Relaxed structures: Zr2InC

One point defect at a time was put into Zr2InC: Zr vacancy; In vacancy; Zr interstitial. The perfect cell has 32 atoms. Its lattice was held, and the atoms relaxed.

A neutral Zr vacancy in Zr2InC (P63/mmc), 32-atom cell, relaxed in PBEsol (Quantum ESPRESSO):
{"group": "P3m1", "cell": {"a": 6.656, "c": 14.929}, "sites": [["C", "1c", "2/3", "1/3", 0.0006], ["C", "1c", "2/3", "1/3", 0.5034], ["C", "3d", 0.1669, 0.3338, 0.0008], ["C", "3d", 0.1752, 0.3505, 0.4948], ["In", "1a", 0, 0, 0.2517], ["In", "1b", "1/3", "2/3", 0.7507], ["In", "3d", 0.3346, 0.1673, 0.7491], ["In", "3d", 0.5038, 0.0075, 0.2502], ["Zr", "1a", 0, 0, 0.918], ["Zr", "1b", "1/3", "2/3", 0.0839], ["Zr", "1b", "1/3", "2/3", 0.4114], ["Zr", "3d", 0.0005, 0.5002, 0.9179], ["Zr", "3d", 0.0079, 0.5039, 0.5817], ["Zr", "3d", 0.3258, 0.1629, 0.4219], ["Zr", "3d", 0.3336, 0.1668, 0.0829]]}

A neutral Zr interstitial in Zr2InC (P63/mmc), 32-atom cell, relaxed in PBEsol (Quantum ESPRESSO):
33
Lattice="6.6564 0 0 -3.3282 5.7646 0 0 0 14.9291" pbc="T T T"
C 1.694 2.766 0.026
C 4.993 2.781 0.04
C -0.012 5.666 0.023
C 3.337 5.681 0.002
Zr 1.676 4.712 1.214
Zr 0.008 1.828 1.311
Zr 3.357 1.79 1.287
Zr -1.699 4.711 1.288
Zr 5.704 0.137 3.808
In 1.639 0.797 3.808
In 4.981 2.693 3.808
In 2.428 3.242 3.808
In 0.053 4.581 3.808
Zr 0.008 1.828 6.305
Zr 3.357 1.79 6.329
Zr -1.699 4.711 6.328
Zr 1.676 4.712 6.402
C 1.694 2.766 7.59
C 4.993 2.781 7.576
C -0.012 5.666 7.593
C 3.337 5.681 7.614
Zr 1.672 0.864 8.804
Zr 4.997 0.87 8.812
Zr 0.001 3.735 8.789
Zr 3.344 3.742 8.812
In -0.003 1.824 11.273
In 3.341 1.831 11.273
In -1.638 4.709 11.273
In 1.659 4.696 11.273
Zr 1.672 0.864 13.742
Zr 4.997 0.87 13.733
Zr 3.344 3.742 13.733
Zr 0.001 3.735 13.756
